Relaxed structures: MgSnN2

Films of MgSnN2 with (11-20) faces were cut to different thicknesses. Each has the bulk's composition, and bare surfaces. Indices refer to the conventional cell of the ordered crystal (R3m). On the cubic axes of the simpler crystal in which Mg and Sn aren't told apart, (11-20) is of the type {110}. The in-plane lattice was held at the bulk's, and all atoms relaxed.

The (11-20) surface of MgSnN2 (R3m), 5.1 Å film, relaxed in LDA:
12
Lattice="5.8776 0 0 -1.9371 5.5141 0 0 0 16.3743" pbc="T T F"
N 4.81 0.692 6.531
N 0.949 3.528 6.457
Sn -0.758 2.647 6.584
Mg 1.015 5.494 6.669
Sn 0.013 0.015 8.187
N 1.873 0.751 8.187
Mg 1.919 2.771 8.187
N 3.884 3.449 8.187
Mg 1.015 5.494 9.705
N 4.81 0.692 9.843
Sn -0.758 2.647 9.79
N 0.949 3.528 9.917

The (11-20) surface of MgSnN2 (R3m), 6.7 Å film, relaxed in LDA:
16
Lattice="5.8776 0 0 -1.9371 5.5141 0 0 0 18.0614" pbc="T T F"
N 0.968 3.507 6.426
N 4.798 0.711 6.596
Sn -0.752 2.67 6.626
Mg 1.034 5.459 6.719
Sn 0.05 0.016 8.143
N 1.907 0.731 8.213
Mg 1.905 2.761 8.15
N 3.88 3.445 8.151
N 0.939 3.488 9.848
Mg 2.873 0.004 9.911
N 4.849 0.688 9.911
Sn -0.918 2.773 9.918
Mg 2.003 2.702 11.342
Sn -1.72 5.427 11.435
N 3.829 3.468 11.466
N 1.937 0.75 11.635

The (11-20) surface of MgSnN2 (R3m), 8.4 Å film, relaxed in LDA:
20
Lattice="5.8776 0 0 -1.9371 5.5141 0 0 0 19.7486" pbc="T T F"
N 0.975 3.505 6.433
N 4.804 0.7 6.573
Sn -0.736 2.65 6.616
Mg 1.036 5.461 6.693
Sn 0.048 0.02 8.149
N 1.904 0.731 8.173
Mg 1.912 2.757 8.176
N 3.89 3.443 8.174
Mg 2.839 0.026 9.874
N 4.86 0.674 9.874
Sn -0.892 2.776 9.874
N 0.972 3.481 9.874
Sn 0.048 0.02 11.6
N 1.904 0.731 11.575
Mg 1.912 2.757 11.573
N 3.89 3.443 11.574
Sn -0.736 2.65 13.133
Mg 1.036 5.461 13.055
N 4.804 0.7 13.176
N 0.975 3.505 13.316

The (11-20) surface of MgSnN2 (R3m), 10.1 Å film, relaxed in LDA:
24
Lattice="5.8776 0 0 -1.9371 5.5141 0 0 0 21.4357" pbc="T T F"
N 0.98 3.494 6.416
N 4.8 0.703 6.598
Sn -0.736 2.655 6.619
Mg 1.04 5.447 6.704
Sn 0.056 0.018 8.153
N 1.912 0.721 8.185
Mg 1.918 2.747 8.16
N 3.889 3.443 8.166
N 0.975 3.477 9.839
Mg 2.85 0.015 9.894
N 4.861 0.683 9.897
Sn -0.89 2.79 9.877
Mg 1.882 2.772 11.542
N 3.893 3.44 11.539
Sn 0.079 0.033 11.559
N 1.943 0.72 11.597
N 4.858 0.686 13.27
Sn -0.913 2.775 13.282
N 0.943 3.478 13.251
Mg 0.95 5.504 13.276
Mg 2.008 2.69 14.732
N 3.832 3.46 14.838
Sn -1.704 5.412 14.817
N 1.949 0.737 15.019
